Computed properties of Na2LiSc3S6 (P2/m)

Na2LiSc3S6 was modelled from Na2LiBi3S6 (P2/m; itself made from NaBiS2 by substitution) by replacing Bi by Sc.

How was it computed?
VASP relaxed the cell in PBE, with PBE PAW potentials (Li_sv, Na_pv, S, Sc_sv), a 520 eV cutoff, Gaussian smearing of 0.02 eV. That geometry also served for the hybrid HSE06 (VASP). A copy was also relaxed with the machine-learned potential PET-MAD-S 1.6.

Computing times, on virtual CPUs of a shared server
Method | k-points | One run
PBE (VASP) | 4×7×3 | 4.3 min on 1 CPU
r2SCAN+rVV10 (VASP) | 4×7×3 | 12 min on 2 CPUs
HSE06 (VASP) | 2×4×2 | 8.9 min on 4 CPUs
PET-MAD-S 1.6 | n/a | under 1 s on 1 CPU
One run is the wall time to compute the 12-atom cell from scratch, at fixed geometry with those k-points, plus any analysis of its bands, orbitals and charges, which differs between methods.

The formation energy's elemental references include the S8 molecule.

What does the calculation predict?
Band gap (eV): PBE gives 0.10, HSE06 gives 0.97
Formation energy (eV/atom): PBE gives −1.573, PET-MAD-S 1.6 gives −1.880
Volume per atom (Å³): PBE gives 18.64, PET-MAD-S 1.6 gives 18.43
Bulk modulus (GPa): PET-MAD-S 1.6 gives 77

The PBE gap is so narrow that the bands may be crossed or inverted.

What is known of its stability?
At 0 K, PET-MAD-S 1.6 finds no imaginary vibration in a supercell of 48 atoms.

Where are the atoms?
{"space_group": "P2/m (No. 10)", "abc_angstrom": [6.399, 3.806, 9.192], "angles": [90, 92.51, 90], "sites": [["Li", "1a", 0, 0, 0], ["Na", "2m", 0.6658, 0, 0.3267], ["S", "2m", 0.3209, 0, 0.1601], ["S", "2n", 0.8422, 0.5, 0.1564], ["S", "1c", 0, 0, 0.5], ["S", "1h", 0.5, 0.5, 0.5], ["Sc", "2n", 0.1662, 0.5, 0.332], ["Sc", "1e", 0.5, 0.5, 0]]}

Na has 6 S at 2.61 to 2.74 Å; Li has 6 S at 2.47 to 2.61 Å; Sc has 6 S at 2.57 to 2.70 Å.